Relaxed structures: NbPt2S2Te4

Biaxial strain was applied to NbPt2S2Te4 in the (0001) plane. Positive strain is tensile. Indices refer to the conventional cell of the ordered crystal (P3m1). The atoms and the rest of the lattice relaxed, so that the only stress is the imposed one.

NbPt2S2Te4 (P3m1), -1% biaxial strain in the (0001) plane, relaxed in PBE+D3(BJ) (VASP):
{"group": "P3m1", "cell": {"a": 3.757, "c": 16.5}, "sites": [["Nb", "1a", 0, 0, 0.3182], ["Pt", "1a", 0, 0, 0.6899], ["Pt", "1a", 0, 0, 0.9863], ["S", "1b", "1/3", "2/3", 0.7618], ["S", "1c", "2/3", "1/3", 0.2397], ["Te", "1b", "1/3", "2/3", 0.0802], ["Te", "1b", "1/3", "2/3", 0.4289], ["Te", "1c", "2/3", "1/3", 0.5999], ["Te", "1c", "2/3", "1/3", 0.8951]]}

NbPt2S2Te4 (P3m1), +1% biaxial strain in the (0001) plane, relaxed in PBE+D3(BJ) (VASP):
{"group": "P3m1", "cell": {"a": 3.833, "c": 16.026}, "sites": [["Nb", "1a", 0, 0, 0.3191], ["Pt", "1a", 0, 0, 0.6877], ["Pt", "1a", 0, 0, 0.9867], ["S", "1b", "1/3", "2/3", 0.7599], ["S", "1c", "2/3", "1/3", 0.2413], ["Te", "1b", "1/3", "2/3", 0.0794], ["Te", "1b", "1/3", "2/3", 0.4312], ["Te", "1c", "2/3", "1/3", 0.5989], ["Te", "1c", "2/3", "1/3", 0.8959]]}

NbPt2S2Te4 (P3m1), +2% biaxial strain in the (0001) plane, relaxed in PBE+D3(BJ) (VASP):
{"group": "P3m1", "cell": {"a": 3.871, "c": 15.825}, "sites": [["Nb", "1a", 0, 0, 0.319], ["Pt", "1a", 0, 0, 0.6871], ["Pt", "1a", 0, 0, 0.9868], ["S", "1b", "1/3", "2/3", 0.7592], ["S", "1c", "2/3", "1/3", 0.242], ["Te", "1b", "1/3", "2/3", 0.0789], ["Te", "1b", "1/3", "2/3", 0.4318], ["Te", "1c", "2/3", "1/3", 0.5989], ["Te", "1c", "2/3", "1/3", 0.8963]]}

NbPt2S2Te4 (P3m1), +2% biaxial strain in the (0001) plane, other dimensions held, relaxed in PBE+D3(BJ) (VASP):
{"group": "P3m1", "cell": {"a": 3.871, "c": 16.243}, "sites": [["Nb", "1a", 0, 0, 0.3196], ["Pt", "1a", 0, 0, 0.6884], ["Pt", "1a", 0, 0, 0.9848], ["S", "1b", "1/3", "2/3", 0.759], ["S", "1c", "2/3", "1/3", 0.2443], ["Te", "1b", "1/3", "2/3", 0.0754], ["Te", "1b", "1/3", "2/3", 0.4304], ["Te", "1c", "2/3", "1/3", 0.6018], ["Te", "1c", "2/3", "1/3", 0.8962]]}
